Crystal record: Pd3TaTeSe7 (Pm)

Pd3TaTeSe7 was built from Pt3TaTeSe7 (Pm; itself made from PtSe2 by substitution) by replacing Pt by Pd.

We optimised the atoms and lattice with plane-wave rVV10 in our DFT code, keeping the symmetry. We then ran TASK (VASP) on the result. For comparison we relaxed it with the hybrid HSE06+D3(BJ) (our DFT code) and r2SCAN+D3(BJ) (our DFT code).

Computing times, on virtual CPUs of a shared AMD EPYC server
Method | k-points | One run
rVV10 (our DFT code) | 6×8×3 | 2.7 min on 1 CPU
TASK (VASP) | 6×8×3 | not given
r2SCAN+D3(BJ) (our DFT code) | 6×8×3 | 2.6 min on 1 CPU
HISS (our DFT code) | 6×8×3 | 2.2 min on 8 CPUs
HSE06+D3(BJ) (our DFT code) | 6×8×3 | 1.9 min on 8 CPUs
One run is the wall time to compute the 12-atom cell from scratch, at fixed geometry with those k-points, plus any analysis of its bands, orbitals and charges, which differs between methods.

HSE06+D3(BJ) (our DFT code): In tests on layered crystals, this functional made a layer's own lattice about 1% too small, and put the layers about 3% too close. HSE06+D3(BJ) tends to make a metal's bands too wide and its moments too large, so a GGA is often nearer to measurement. TASK is a meta-GGA for band gaps, whose exchange depends strongly on the kinetic energy density, with LDA correlation. The density of states is a broadened average over interpolated bands, and can be 20% or more from the value at the Fermi level itself. The geometry comes from the rVV10 functional, which tends to make lattice constants too large, by up to about 3%.

data_Pd3TaTeSe7
_symmetry_space_group_name_H-M 'Pm'
_symmetry_Int_Tables_number 6
_cell_length_a 5.627
_cell_length_b 3.735
_cell_length_c 13.072
_cell_angle_alpha 90
_cell_angle_beta 93.01
_cell_angle_gamma 90
loop_
_atom_site_label
_atom_site_fract_x
_atom_site_fract_y
_atom_site_fract_z
Se1 0.7969 0 0.826
Se2 0.283 0 0.6687
Se3 0.6751 0.5 0.5679
Se4 0.2237 0.5 0.4285
Se5 0.7462 0 0.3343
Se6 0.2298 0 0.177
Se7 0.748 0.5 0.0699
Te1 0.3148 0.5 0.9218
Ta1 0.9737 0 0.5252
Pd1 0.0217 0 0.9997
Pd2 0.0043 0.5 0.7271
Pd3 0.9828 0.5 0.2539

Method | Formation energy (eV/atom) | Volume per atom (Å³) | Density of states within 0.4 eV of E_F (states/eV per atom)
rVV10 | −0.349 | 22.86 | 0.45
HSE06+D3(BJ) | −0.448 | 20.32 | 0.29
TASK | n/a | n/a | 0.38
r2SCAN+D3(BJ) | −0.437 | 21.74 | 0.37

It has no band gap in rVV10, and the states at the Fermi level are mainly Se p and Pd d. It has none in HISS or HSE06+D3(BJ) either.